Relaxed structures from a DFT study of C on S's site in HfS2 (P-3m1)

They can include metastable forms and reference structures, such as a clean host or a free molecule. Learned potentials proposed many of the starting structures, and made any amorphous part.

A periodic cell (CHf18S35, charge -2), relaxed in r2SCAN+rVV10:
54
Lattice="10.8913 0 0 5.4457 9.4321 0 0 0 11.7602" pbc="T T T"
Hf 3.614 0.021 0.039
Hf 7.291 0.014 0.042
Hf 10.901 6.262 0.036
Hf 10.898 0.203 0.107
Hf 9.26 3.053 0.108
Hf 12.537 3.051 0.112
C 10.895 2.098 0.933
S 7.255 2.098 1.447
S 5.45 5.245 1.429
S 9.075 5.258 1.442
S 7.274 8.376 1.441
S 3.64 2.098 1.454
S 12.714 5.252 1.454
S 10.894 8.382 1.451
S 14.523 8.377 1.45
S 1.817 1.054 4.447
S 5.455 1.06 4.443
S 9.08 1.06 4.442
S 3.639 4.201 4.449
S 7.26 4.196 4.447
S 10.897 4.196 4.444
S 9.077 7.34 4.448
S 12.712 7.339 4.449
S 5.454 7.335 4.452
Hf 3.642 0.006 5.871
Hf 7.263 0.004 5.872
Hf 10.89 0.002 5.876
Hf 5.449 3.149 5.883
Hf 1.823 3.152 5.877
Hf 9.077 3.153 5.876
Hf 3.635 6.292 5.884
Hf 7.268 6.285 5.884
Hf 10.893 6.292 5.877
S 3.634 2.098 7.308
S 7.265 2.098 7.306
S 10.895 2.102 7.304
S 5.45 5.243 7.314
S 9.085 5.245 7.313
S 12.707 5.247 7.31
S 7.269 8.39 7.301
S 10.899 8.387 7.309
S 14.52 8.389 7.308
S 1.871 1.03 10.313
S 5.454 1.039 10.342
S 9.03 1.022 10.313
S 3.62 4.188 10.343
S 7.275 4.181 10.339
S 10.903 4.249 10.308
S 9.092 7.346 10.345
S 12.702 7.345 10.34
S 5.444 7.355 10.337
Hf 5.449 3.165 11.717
Hf 3.651 6.284 11.715
Hf 7.247 6.282 11.707

A periodic cell (CHf18S35), relaxed in r2SCAN+rVV10:
54
Lattice="10.8913 0 0 5.4457 9.4321 0 0 0 11.7602" pbc="T T T"
Hf 5.374 3.139 0.042
Hf 3.6 6.222 0.035
Hf 7.273 6.29 0.017
C 10.514 1.87 0.147
Hf 9.011 3.377 0.075
Hf 5.618 9.249 0.083
Hf 7.323 0.029 0.21
S 3.474 2.086 1.405
S 12.623 5.1 1.394
S 7.263 2.183 1.507
S 5.436 5.231 1.464
S 9.095 5.341 1.523
S 7.364 8.342 1.528
S 14.606 8.329 1.508
S 10.948 8.417 1.504
S 1.818 1.055 4.486
S 5.452 1.056 4.485
S 9.083 1.056 4.486
S 3.637 4.2 4.493
S 7.265 4.194 4.49
S 10.895 4.195 4.485
S 5.447 7.343 4.489
S 9.082 7.341 4.492
S 12.713 7.34 4.488
Hf 0.003 0.005 5.923
Hf 3.636 0.006 5.921
Hf 7.261 0.004 5.919
Hf 5.452 3.147 5.922
Hf 9.081 3.149 5.926
Hf 1.821 3.151 5.924
Hf 3.635 6.297 5.925
Hf 7.26 6.29 5.92
Hf 10.896 6.292 5.921
S 9.076 5.248 7.35
S 7.268 8.385 7.347
S 3.636 2.099 7.352
S 7.27 2.096 7.361
S 10.897 2.1 7.355
S 5.446 5.242 7.351
S 12.712 5.247 7.353
S 10.897 8.389 7.356
S 14.524 8.398 7.363
S 1.962 0.893 10.252
S 3.551 4.139 10.347
S 7.174 4.197 10.337
S 10.835 4.393 10.256
S 5.418 7.254 10.333
S 5.575 1.034 10.404
S 9.072 7.332 10.36
S 12.764 7.447 10.401
S 9.374 1.215 10.564
Hf 12.448 2.985 11.618
Hf 3.691 0.019 11.758
Hf 10.946 6.333 11.756

A periodic cell (CHf18S35, charge +2), relaxed in r2SCAN+rVV10:
54
Lattice="10.8913 0 0 5.4457 9.4321 0 0 0 11.7602" pbc="T T T"
Hf 7.252 0.032 0.041
Hf 10.849 6.343 0.004
Hf 7.218 6.288 0.137
Hf 14.52 6.386 0.106
Hf 9.045 9.325 0.079
Hf 5.561 9.365 0.198
C 1.723 1.484 0.38
S 3.208 2.093 1.313
S 12.647 5.15 1.337
S 7.206 2.177 1.405
S 9.094 5.117 1.426
S 5.363 5.158 1.481
S 10.901 8.378 1.487
S 14.545 8.443 1.546
S 7.316 8.192 1.622
S 1.777 1.053 4.464
S 5.415 1.063 4.46
S 9.053 1.065 4.468
S 3.603 4.201 4.461
S 7.236 4.207 4.474
S 10.86 4.197 4.46
S 5.418 7.349 4.476
S 9.046 7.345 4.472
S 12.682 7.344 4.462
Hf 3.605 0.01 5.903
Hf 7.233 0.009 5.901
Hf 10.856 0.009 5.917
Hf 5.422 3.157 5.902
Hf 9.046 3.155 5.908
Hf 12.678 3.154 5.891
Hf 7.231 6.304 5.909
Hf 10.867 6.298 5.896
Hf 14.493 6.302 5.899
S 3.601 2.108 7.337
S 7.231 2.1 7.344
S 10.867 2.107 7.346
S 12.679 5.249 7.332
S 5.417 5.253 7.339
S 9.048 5.255 7.337
S 10.866 8.394 7.337
S 14.488 8.394 7.347
S 7.234 8.404 7.355
S 10.713 4.28 10.206
S 3.774 4.385 10.186
S 1.896 1.057 10.313
S 7.122 4.213 10.261
S 5.389 1.003 10.392
S 9.004 7.308 10.376
S 5.483 7.395 10.447
S 12.719 7.385 10.38
S 9.242 1.067 10.534
Hf 12.721 3.491 11.276
Hf 8.84 3.262 11.591
Hf 5.356 3.144 11.715

A periodic cell (CHf18S35, charge -1, atomic moments summing to 0.6 μB), relaxed in r2SCAN+rVV10:
54
Lattice="10.8913 0 0 5.4457 9.4321 0 0 0 11.7602" pbc="T T T"
Hf 3.618 0.012 0.004
Hf 10.897 6.272 0.009
Hf 7.279 0.009 0.07
Hf 10.9 0.113 0.052
Hf 9.184 3.093 0.051
Hf 12.598 3.081 0.062
C 10.876 2.085 0.86
S 3.618 2.095 1.438
S 7.255 2.111 1.45
S 5.445 5.242 1.433
S 9.092 5.241 1.445
S 12.701 5.23 1.437
S 7.269 8.395 1.443
S 10.897 8.387 1.446
S 14.533 8.367 1.448
S 1.817 1.059 4.442
S 5.454 1.059 4.445
S 9.086 1.057 4.438
S 3.639 4.2 4.45
S 7.266 4.198 4.446
S 10.898 4.191 4.443
S 5.451 7.341 4.446
S 9.081 7.34 4.447
S 12.717 7.342 4.445
Hf 0.004 0.003 5.876
Hf 3.637 0.007 5.874
Hf 7.268 0.006 5.873
Hf 9.079 3.149 5.878
Hf 1.825 3.151 5.882
Hf 5.453 3.151 5.883
Hf 3.638 6.293 5.883
Hf 7.263 6.291 5.88
Hf 10.899 6.292 5.874
S 3.638 2.099 7.31
S 7.267 2.098 7.311
S 10.897 2.101 7.308
S 5.45 5.245 7.314
S 9.084 5.246 7.306
S 12.712 5.247 7.311
S 7.268 8.39 7.305
S 10.898 8.39 7.306
S 14.526 8.393 7.31
S 1.855 1.019 10.292
S 5.472 1.037 10.348
S 9.075 1.048 10.316
S 3.626 4.189 10.321
S 7.262 4.198 10.334
S 10.887 4.24 10.294
S 5.455 7.332 10.333
S 9.081 7.338 10.337
S 12.708 7.364 10.345
Hf 5.45 3.162 11.726
Hf 3.647 6.283 11.72
Hf 7.254 6.279 11.739

A periodic cell (CHf18S35, charge +1, atomic moments summing to 0.6 μB), relaxed in r2SCAN+rVV10:
54
Lattice="10.8913 0 0 5.4457 9.4321 0 0 0 11.7602" pbc="T T T"
C 10.479 1.85 0.044
Hf 8.965 3.398 0.042
Hf 7.269 6.292 0.03
Hf 5.392 3.139 0.076
Hf 3.604 6.241 0.078
Hf 5.611 9.198 0.061
Hf 12.708 9.43 0.207
S 3.477 2.099 1.411
S 12.637 5.101 1.405
S 7.295 2.18 1.502
S 5.436 5.231 1.484
S 9.092 5.333 1.512
S 7.358 8.347 1.521
S 10.935 8.408 1.522
S 14.613 8.364 1.509
S 1.811 1.055 4.485
S 5.452 1.054 4.489
S 9.087 1.056 4.481
S 3.634 4.196 4.498
S 7.27 4.191 4.493
S 10.896 4.185 4.485
S 5.449 7.347 4.492
S 9.081 7.34 4.493
S 12.714 7.339 4.491
Hf 3.631 0.008 5.921
Hf 7.271 0.007 5.92
Hf 10.893 0.007 5.927
Hf 1.82 3.145 5.93
Hf 5.453 3.147 5.926
Hf 9.083 3.143 5.929
Hf 3.638 6.296 5.928
Hf 7.259 6.288 5.924
Hf 10.896 6.286 5.921
S 10.897 8.389 7.349
S 3.637 2.099 7.359
S 7.27 2.096 7.367
S 10.897 2.098 7.369
S 5.447 5.24 7.356
S 9.076 5.242 7.353
S 12.714 5.244 7.357
S 7.263 8.385 7.352
S 14.527 8.396 7.368
S 1.935 0.914 10.265
S 3.578 4.159 10.343
S 7.163 4.209 10.323
S 10.844 4.363 10.264
S 5.415 7.244 10.324
S 5.566 1.04 10.412
S 9.071 7.332 10.361
S 12.764 7.439 10.413
S 9.364 1.208 10.545
Hf 12.576 3.062 11.582
Hf 3.685 0.016 11.756
Hf 10.938 6.326 11.754

A periodic cell (CHf18S35, charge +1, atomic moments summing to 0.6 μB), relaxed in r2SCAN+rVV10:
54
Lattice="10.8913 0 0 5.4457 9.4321 0 0 0 11.7602" pbc="T T T"
Hf 3.721 0.028 0.002
Hf 10.964 6.348 0.005
C 9.973 1.562 0.09
Hf 5.495 3.151 0.054
Hf 3.662 6.325 0.06
Hf 7.306 6.313 0.08
Hf 7.351 0.05 0.153
S 3.559 2.148 1.402
S 12.721 5.151 1.404
S 7.281 2.19 1.494
S 5.482 5.256 1.479
S 9.134 5.301 1.504
S 7.351 8.397 1.508
S 10.95 8.415 1.483
S 14.614 8.35 1.5
S 1.813 1.055 4.472
S 5.442 1.056 4.47
S 9.074 1.056 4.472
S 3.626 4.194 4.473
S 7.261 4.196 4.475
S 10.889 4.193 4.472
S 5.446 7.341 4.478
S 9.073 7.339 4.48
S 12.705 7.336 4.472
Hf 3.63 0.003 5.911
Hf 7.253 0.002 5.904
Hf 10.888 0.004 5.908
Hf 5.445 3.149 5.902
Hf 9.072 3.15 5.912
Hf 12.705 3.149 5.91
Hf 7.257 6.287 5.911
Hf 10.888 6.291 5.909
Hf 14.52 6.29 5.905
S 3.631 2.1 7.342
S 7.258 2.097 7.344
S 10.888 2.1 7.345
S 5.439 5.24 7.34
S 9.075 5.245 7.346
S 12.704 5.246 7.343
S 7.26 8.386 7.341
S 10.89 8.388 7.345
S 14.516 8.39 7.343
S 1.865 1.022 10.338
S 9.16 1.097 10.348
S 3.691 4.227 10.264
S 10.896 4.249 10.332
S 7.167 4.262 10.288
S 5.463 7.221 10.293
S 5.548 1.06 10.39
S 9.112 7.353 10.364
S 12.771 7.414 10.392
Hf 1.97 3.233 11.546
Hf 8.975 3.409 11.723
Hf 5.626 9.207 11.738

A periodic cell (CHf36S71, charge -2), relaxed in r2SCAN+rVV10:
108
Lattice="10.8913 -6.2881 -5.8801 0 12.5762 -5.8801 10.8913 6.2881 5.8801" pbc="T T T"
S 10.891 -2.045 -7.329
S 9.078 1.054 -7.304
S 12.705 1.054 -7.304
S 7.261 4.191 -7.306
S 10.891 4.188 -7.303
S 14.521 4.191 -7.305
S 5.444 7.339 -7.304
S 9.078 7.338 -7.315
S 12.705 7.338 -7.315
S 16.338 7.338 -7.304
S 3.636 10.479 -7.303
S 7.256 10.483 -7.302
S 10.891 10.479 -7.315
S 14.525 10.482 -7.302
S 18.146 10.479 -7.303
Hf 10.891 -0.042 -5.862
Hf 5.455 3.132 -5.871
Hf 9.075 3.126 -5.864
Hf 12.707 3.126 -5.864
Hf 16.327 3.132 -5.871
Hf 3.625 6.303 -5.87
Hf 7.258 6.287 -5.88
Hf 10.891 6.283 -5.885
Hf 14.524 6.287 -5.88
Hf 18.157 6.303 -5.87
Hf 5.429 9.442 -5.863
Hf 9.072 9.435 -5.884
Hf 12.71 9.435 -5.884
Hf 16.353 9.442 -5.863
Hf 7.245 12.586 -5.864
Hf 14.537 12.586 -5.864
Hf 10.891 -6.081 -5.774
Hf 9.255 -3.248 -5.774
Hf 12.527 -3.247 -5.773
C 10.891 -4.192 -4.946
S 10.891 8.384 -4.452
S 9.082 -1.036 -4.424
S 12.7 -1.036 -4.424
S 7.258 2.09 -4.448
S 10.891 2.111 -4.437
S 14.524 2.091 -4.447
S 5.448 5.242 -4.447
S 9.076 5.248 -4.447
S 12.706 5.248 -4.447
S 16.334 5.242 -4.447
S 3.624 8.385 -4.446
S 7.267 8.381 -4.446
S 14.515 8.381 -4.446
S 18.158 8.385 -4.446
S 1.828 11.53 -4.423
S 5.457 11.523 -4.436
S 9.082 11.525 -4.446
S 12.7 11.525 -4.446
S 16.325 11.522 -4.436
S 19.954 11.53 -4.423
S 19.923 1.022 -1.45
S 1.859 1.022 -1.45
S 5.45 1.045 -1.423
S 9.074 1.049 -1.425
S 12.708 1.048 -1.425
S 16.333 1.045 -1.423
S 3.625 4.188 -1.427
S 7.262 4.192 -1.425
S 10.891 4.192 -1.42
S 14.52 4.192 -1.425
S 18.157 4.188 -1.428
S 5.446 7.338 -1.425
S 9.077 7.337 -1.424
S 12.704 7.337 -1.424
S 16.336 7.338 -1.426
S 7.26 10.481 -1.42
S 10.891 10.479 -1.425
S 14.522 10.481 -1.421
S 9.075 13.624 -1.424
S 12.707 13.624 -1.424
S 10.891 16.775 -1.427
Hf 3.594 0.022 0.018
Hf 10.891 0.003 0.001
Hf 18.189 0.022 0.018
Hf 5.382 3.148 -0.013
Hf 9.06 3.143 0.01
Hf 12.722 3.143 0.009
Hf 16.401 3.148 -0.014
Hf 3.602 6.231 -0.015
Hf 18.18 6.23 -0.015
Hf 7.247 6.281 -0.002
Hf 10.891 6.283 0.008
Hf 14.534 6.281 -0.002
Hf 9.071 9.436 0.007
Hf 12.711 9.435 0.007
Hf 10.891 12.592 -0.002
Hf 9.112 15.774 -0.012
Hf 12.671 15.774 -0.013
S 7.257 2.102 1.434
S 10.891 2.094 1.434
S 14.525 2.102 1.433
S 5.441 5.238 1.436
S 9.073 5.242 1.437
S 12.709 5.242 1.437
S 16.34 5.239 1.436
S 7.261 8.382 1.436
S 10.891 8.385 1.437
S 14.521 8.382 1.436
S 9.079 11.53 1.436
S 12.704 11.53 1.436
S 10.891 14.677 1.437
S 3.637 2.085 1.457
S 18.145 2.085 1.457

A periodic cell (CHf36S71), relaxed in r2SCAN+rVV10:
108
Lattice="10.8913 -6.2881 -5.8801 0 12.5762 -5.8801 10.8913 6.2881 5.8801" pbc="T T T"
S 10.805 -1.9 -7.426
S 9.038 1.103 -7.317
S 12.71 1.084 -7.322
S 7.259 4.205 -7.317
S 10.905 4.202 -7.304
S 14.528 4.186 -7.305
S 5.46 7.323 -7.316
S 9.098 7.347 -7.319
S 12.721 7.345 -7.325
S 16.35 7.352 -7.333
S 3.663 10.416 -7.313
S 7.279 10.482 -7.303
S 10.908 10.484 -7.324
S 14.558 10.498 -7.326
S 18.211 10.56 -7.279
Hf 10.901 0.047 -5.908
Hf 12.717 3.146 -5.853
Hf 16.32 3.121 -5.863
Hf 9.083 3.171 -5.879
Hf 7.28 6.295 -5.887
Hf 10.91 6.299 -5.879
Hf 14.537 6.288 -5.892
Hf 5.478 9.419 -5.877
Hf 9.098 9.438 -5.877
Hf 12.736 9.446 -5.894
Hf 16.374 9.44 -5.905
Hf 7.271 12.58 -5.853
Hf 9.013 -2.889 -5.842
Hf 0.193 12.387 -5.837
Hf 18.201 12.601 -5.751
C 10.5 -4.422 -5.705
S 12.618 -1.191 -4.535
S 16.338 5.239 -4.453
S 10.923 8.399 -4.452
S 14.554 8.401 -4.47
S 18.157 8.377 -4.456
S 12.74 11.543 -4.47
S 9.072 -0.925 -4.392
S 14.509 2.049 -4.447
S 7.249 2.131 -4.436
S 10.888 2.135 -4.438
S 5.455 5.241 -4.448
S 9.089 5.263 -4.444
S 12.728 5.263 -4.444
S 3.657 8.35 -4.436
S 7.291 8.377 -4.442
S 1.924 11.457 -4.389
S 5.481 11.502 -4.439
S 9.109 11.531 -4.443
S 16.366 11.541 -4.436
S 20.04 11.498 -4.421
S 1.945 0.869 -1.547
S 12.729 1.046 -1.452
S 3.542 4.136 -1.474
S 18.092 4.252 -1.462
S 16.314 7.357 -1.452
S 12.717 13.589 -1.451
S 10.916 16.683 -1.462
S 5.481 1.029 -1.44
S 9.077 1.052 -1.425
S 16.438 1.054 -1.398
S 7.223 4.17 -1.42
S 10.868 4.18 -1.429
S 14.513 4.202 -1.438
S 5.41 7.311 -1.421
S 9.047 7.315 -1.428
S 12.686 7.327 -1.443
S 7.242 10.462 -1.43
S 10.877 10.461 -1.443
S 14.516 10.473 -1.446
S 9.082 13.608 -1.438
S 20.273 1.22 -1.222
Hf 1.53 2.975 -0.187
Hf 3.677 -0.019 -0.026
Hf 10.901 0.008 -0.011
Hf 14.55 0.024 -0.024
Hf 5.35 3.122 -0.021
Hf 9.049 3.137 0.018
Hf 12.706 3.14 -0.014
Hf 16.34 3.171 0.007
Hf 3.567 6.21 -0.023
Hf 7.218 6.261 -0.002
Hf 10.872 6.274 -0.004
Hf 14.5 6.294 -0.004
Hf 18.105 6.376 -0.011
Hf 9.057 9.416 -0.006
Hf 12.691 9.419 -0.008
Hf 16.328 9.452 -0.005
Hf 10.887 12.549 -0.005
Hf 7.26 12.572 -0.013
Hf 14.539 12.551 -0.005
Hf 12.762 15.63 -0.01
Hf 9.104 15.705 0.007
S 3.465 2.087 1.348
S 7.216 2.104 1.435
S 10.893 2.093 1.427
S 14.52 2.099 1.425
S 5.387 5.204 1.422
S 9.055 5.239 1.443
S 12.699 5.231 1.421
S 16.323 5.277 1.433
S 7.252 8.363 1.442
S 10.879 8.374 1.425
S 14.514 8.392 1.423
S 9.067 11.52 1.421
S 12.711 11.512 1.422
S 10.919 14.636 1.432
S 18.165 2.169 1.457

A periodic cell (CHf36S71, charge +2), relaxed in r2SCAN+rVV10:
108
Lattice="10.8913 -6.2881 -5.8801 0 12.5762 -5.8801 10.8913 6.2881 5.8801" pbc="T T T"
S 10.741 -2.013 -7.433
S 9.012 1.087 -7.313
S 12.7 1.087 -7.316
S 7.255 4.189 -7.316
S 10.886 4.204 -7.298
S 14.526 4.2 -7.296
S 5.456 7.314 -7.33
S 9.089 7.34 -7.313
S 12.702 7.343 -7.315
S 16.34 7.36 -7.318
S 3.638 10.412 -7.299
S 7.258 10.468 -7.306
S 10.892 10.477 -7.319
S 14.541 10.486 -7.318
S 18.205 10.526 -7.274
Hf 10.837 0.103 -5.919
Hf 14.552 0.101 -5.875
Hf 9.063 3.188 -5.873
Hf 12.701 3.187 -5.872
Hf 16.346 3.182 -5.858
Hf 7.27 6.287 -5.889
Hf 10.895 6.308 -5.858
Hf 14.522 6.312 -5.88
Hf 5.472 9.375 -5.872
Hf 9.082 9.432 -5.871
Hf 12.713 9.44 -5.877
Hf 16.356 9.455 -5.873
Hf 7.248 12.552 -5.872
Hf 10.883 12.562 -5.883
Hf 14.528 12.563 -5.885
Hf 7.187 0.099 -5.824
Hf 19.975 9.407 -5.838
Hf 3.62 12.411 -5.813
Hf 18.2 12.601 -5.831
Hf 0.143 12.435 -5.744
S 12.656 -1.101 -4.571
S 9.065 -1.083 -4.498
S 5.455 5.23 -4.453
S 7.247 2.121 -4.412
S 10.878 2.103 -4.439
S 14.514 2.11 -4.422
S 9.075 5.252 -4.432
S 12.714 5.258 -4.433
S 16.34 5.269 -4.44
S 3.67 8.302 -4.437
S 7.279 8.364 -4.435
S 10.902 8.397 -4.435
S 14.537 8.403 -4.448
S 18.159 8.389 -4.434
S 5.461 11.482 -4.413
S 9.075 11.525 -4.438
S 12.714 11.531 -4.449
S 16.368 11.55 -4.435
S 20.039 11.55 -4.38
S 1.889 11.288 -4.336
S 3.784 4.321 -1.601
S 1.924 1.041 -1.463
S 18.006 4.267 -1.51
S 14.517 10.444 -1.456
S 12.707 13.563 -1.456
S 5.388 0.996 -1.388
S 12.707 1.048 -1.423
S 9.057 1.052 -1.41
S 16.378 1.062 -1.392
S 7.259 4.185 -1.423
S 10.854 4.178 -1.405
S 14.494 4.188 -1.411
S 9.043 7.308 -1.408
S 12.68 7.311 -1.431
S 16.311 7.331 -1.425
S 5.464 7.357 -1.412
S 7.254 10.48 -1.431
S 10.866 10.45 -1.448
S 9.082 13.654 -1.435
S 10.956 16.781 -1.376
S 20.159 1.095 -1.237
Hf 1.85 3.483 -0.444
Hf 19.712 3.315 -0.199
Hf 5.474 3.146 -0.096
Hf 12.665 3.133 0.017
Hf 10.869 6.28 0.021
Hf 14.483 6.294 0.021
Hf 9.069 9.428 0.005
Hf 12.687 9.416 -0.019
Hf 16.309 9.456 -0.005
Hf 10.885 12.544 -0.016
Hf 14.527 12.541 -0.021
Hf 7.26 12.585 -0.014
Hf 12.734 15.605 0.018
Hf 9.064 3.123 0.053
Hf 16.238 3.14 0.057
Hf 7.261 6.296 0.061
C 1.706 1.476 0.363
S 3.225 2.031 1.302
S 7.176 2.098 1.433
S 18.193 2.18 1.418
S 5.384 5.176 1.419
S 10.881 8.38 1.442
S 14.503 8.39 1.437
S 9.062 11.522 1.424
S 12.701 11.505 1.414
S 10.888 14.611 1.445
S 10.875 2.076 1.46
S 14.496 2.08 1.463
S 9.059 5.23 1.476
S 12.684 5.232 1.46
S 16.307 5.255 1.46
S 7.25 8.382 1.465

A periodic cell (CHf36S71, charge -1, atomic moments summing to 0.6 μB), relaxed in r2SCAN+rVV10:
108
Lattice="10.8913 -6.2881 -5.8801 0 12.5762 -5.8801 10.8913 6.2881 5.8801" pbc="T T T"
S 10.891 -2.075 -7.337
S 9.078 1.045 -7.31
S 12.703 1.045 -7.31
S 7.261 4.188 -7.312
S 10.89 4.186 -7.311
S 14.52 4.188 -7.313
S 5.443 7.337 -7.311
S 9.079 7.337 -7.322
S 12.703 7.337 -7.322
S 16.339 7.337 -7.311
S 3.63 10.481 -7.309
S 7.256 10.48 -7.31
S 10.89 10.476 -7.321
S 14.525 10.481 -7.309
S 18.152 10.481 -7.309
Hf 10.89 -0.026 -5.875
Hf 5.452 3.134 -5.876
Hf 9.075 3.131 -5.874
Hf 12.706 3.131 -5.874
Hf 16.33 3.135 -5.876
Hf 3.626 6.297 -5.874
Hf 7.258 6.286 -5.886
Hf 10.891 6.282 -5.888
Hf 14.524 6.285 -5.886
Hf 18.156 6.296 -5.875
Hf 5.434 9.436 -5.872
Hf 9.072 9.433 -5.886
Hf 12.709 9.433 -5.886
Hf 16.348 9.435 -5.873
Hf 7.251 12.581 -5.874
Hf 10.891 -6.162 -5.813
Hf 9.187 -3.211 -5.814
Hf 12.595 -3.21 -5.813
C 10.89 -4.194 -4.965
S 14.521 2.089 -4.45
S 5.449 5.24 -4.45
S 9.075 5.243 -4.453
S 12.706 5.243 -4.453
S 7.264 8.38 -4.452
S 10.89 8.382 -4.455
S 14.518 8.38 -4.452
S 9.079 11.525 -4.451
S 12.702 11.525 -4.452
S 9.087 -1.051 -4.433
S 12.695 -1.052 -4.432
S 7.261 2.089 -4.449
S 10.891 2.098 -4.446
S 16.333 5.241 -4.45
S 3.625 8.386 -4.448
S 18.156 8.385 -4.448
S 1.819 11.537 -4.432
S 5.448 11.525 -4.445
S 16.333 11.525 -4.445
S 19.962 11.536 -4.432
S 1.835 1.034 -1.456
S 19.947 1.034 -1.457
S 5.443 1.044 -1.43
S 9.073 1.047 -1.432
S 12.709 1.047 -1.432
S 16.339 1.045 -1.43
S 3.624 4.187 -1.426
S 7.26 4.19 -1.428
S 10.891 4.189 -1.426
S 14.521 4.19 -1.429
S 18.156 4.187 -1.426
S 5.444 7.334 -1.428
S 9.076 7.335 -1.428
S 12.706 7.334 -1.428
S 16.337 7.334 -1.428
S 7.259 10.48 -1.427
S 10.89 10.479 -1.428
S 14.522 10.48 -1.426
S 9.075 13.623 -1.428
S 12.706 13.624 -1.427
S 10.89 16.771 -1.425
Hf 3.609 0.01 0.005
Hf 10.89 0.002 -0.005
Hf 14.531 0.006 0.006
Hf 18.172 0.01 0.006
Hf 5.404 3.146 -0.012
Hf 9.066 3.141 0.005
Hf 12.716 3.142 0.005
Hf 16.376 3.146 -0.011
Hf 3.612 6.249 -0.011
Hf 18.169 6.249 -0.011
Hf 7.252 6.282 0
Hf 10.891 6.283 0.004
Hf 14.529 6.281 0
Hf 9.072 9.433 0.003
Hf 12.709 9.432 0.003
Hf 10.89 12.584 0
Hf 9.099 15.751 -0.009
Hf 12.682 15.752 -0.009
S 3.623 2.086 1.448
S 7.255 2.097 1.43
S 10.891 2.092 1.431
S 14.526 2.097 1.431
S 18.158 2.086 1.447
S 5.44 5.236 1.435
S 9.074 5.238 1.435
S 12.708 5.238 1.436
S 16.341 5.236 1.435
S 7.258 8.382 1.435
S 10.89 8.383 1.433
S 14.522 8.382 1.434
S 9.076 11.529 1.435
S 12.705 11.528 1.435
S 10.891 14.676 1.437

A periodic cell (CHf36S71, charge +1, atomic moments summing to 0.6 μB), relaxed in r2SCAN+rVV10:
108
Lattice="10.8913 -6.2881 -5.8801 0 12.5762 -5.8801 10.8913 6.2881 5.8801" pbc="T T T"
S 10.82 -1.929 -7.412
S 9.042 1.101 -7.314
S 12.712 1.074 -7.313
S 7.253 4.208 -7.317
S 10.901 4.2 -7.307
S 14.526 4.183 -7.307
S 5.458 7.318 -7.316
S 9.096 7.346 -7.318
S 12.713 7.342 -7.324
S 16.347 7.35 -7.326
S 3.66 10.421 -7.313
S 7.274 10.484 -7.304
S 10.901 10.482 -7.324
S 14.552 10.498 -7.323
S 18.205 10.559 -7.268
Hf 8.963 -2.851 -5.89
Hf 14.472 -0.037 -5.865
Hf 10.894 0.065 -5.904
Hf 16.322 3.126 -5.862
Hf 5.432 3.169 -5.88
Hf 9.075 3.183 -5.88
Hf 12.711 3.157 -5.86
Hf 3.647 6.26 -5.88
Hf 7.28 6.297 -5.883
Hf 10.903 6.297 -5.876
Hf 14.525 6.284 -5.89
Hf 5.479 9.409 -5.879
Hf 9.092 9.436 -5.875
Hf 12.724 9.441 -5.893
Hf 16.358 9.429 -5.905
Hf 0.197 12.326 -5.884
Hf 3.688 12.544 -5.904
Hf 7.275 12.576 -5.86
C 10.438 -4.457 -5.791
Hf 18.152 12.574 -5.734
S 12.62 -1.188 -4.524
S 14.548 8.399 -4.467
S 18.155 8.38 -4.45
S 12.732 11.542 -4.467
S 9.062 -0.934 -4.403
S 7.248 2.132 -4.433
S 10.883 2.131 -4.438
S 14.504 2.062 -4.433
S 5.454 5.243 -4.442
S 16.33 5.238 -4.45
S 9.085 5.262 -4.436
S 12.721 5.258 -4.439
S 3.654 8.352 -4.433
S 7.286 8.378 -4.437
S 10.916 8.395 -4.45
S 1.91 11.456 -4.401
S 5.474 11.503 -4.44
S 9.099 11.531 -4.439
S 16.356 11.539 -4.417
S 20.063 11.521 -4.436
S 1.923 0.9 -1.531
S 3.548 4.143 -1.462
S 18.07 4.263 -1.486
S 10.913 16.662 -1.487
S 5.471 1.039 -1.434
S 12.723 1.048 -1.446
S 9.073 1.056 -1.428
S 16.433 1.051 -1.386
S 7.215 4.171 -1.412
S 10.864 4.183 -1.427
S 14.511 4.202 -1.431
S 5.405 7.306 -1.413
S 9.042 7.314 -1.423
S 12.678 7.328 -1.434
S 16.307 7.36 -1.449
S 7.24 10.46 -1.428
S 10.871 10.458 -1.434
S 14.511 10.472 -1.438
S 9.08 13.61 -1.432
S 12.713 13.584 -1.448
S 20.249 1.208 -1.231
Hf 1.658 3.051 -0.21
Hf 10.889 0.004 -0.009
Hf 14.529 0.019 -0.023
Hf 5.39 3.117 0.014
Hf 9.054 3.138 0.019
Hf 12.692 3.145 -0.005
Hf 16.312 3.175 0.019
Hf 7.222 6.265 0.011
Hf 10.865 6.277 0.003
Hf 14.491 6.3 0.005
Hf 18.092 6.393 -0.009
Hf 9.053 9.413 0.002
Hf 12.686 9.418 0.003
Hf 10.886 12.542 0.005
Hf 7.255 12.561 -0.004
Hf 12.766 15.614 -0.009
Hf 9.091 15.683 0.017
S 3.466 2.089 1.356
S 7.222 2.098 1.449
S 10.886 2.09 1.432
S 14.519 2.1 1.431
S 18.195 2.18 1.44
S 5.39 5.207 1.44
S 12.694 5.233 1.43
S 16.322 5.279 1.436
S 10.872 8.373 1.438
S 14.513 8.395 1.433
S 9.064 11.518 1.43
S 12.711 11.512 1.432
S 10.917 14.638 1.436
S 9.051 5.235 1.451
S 7.245 8.364 1.451
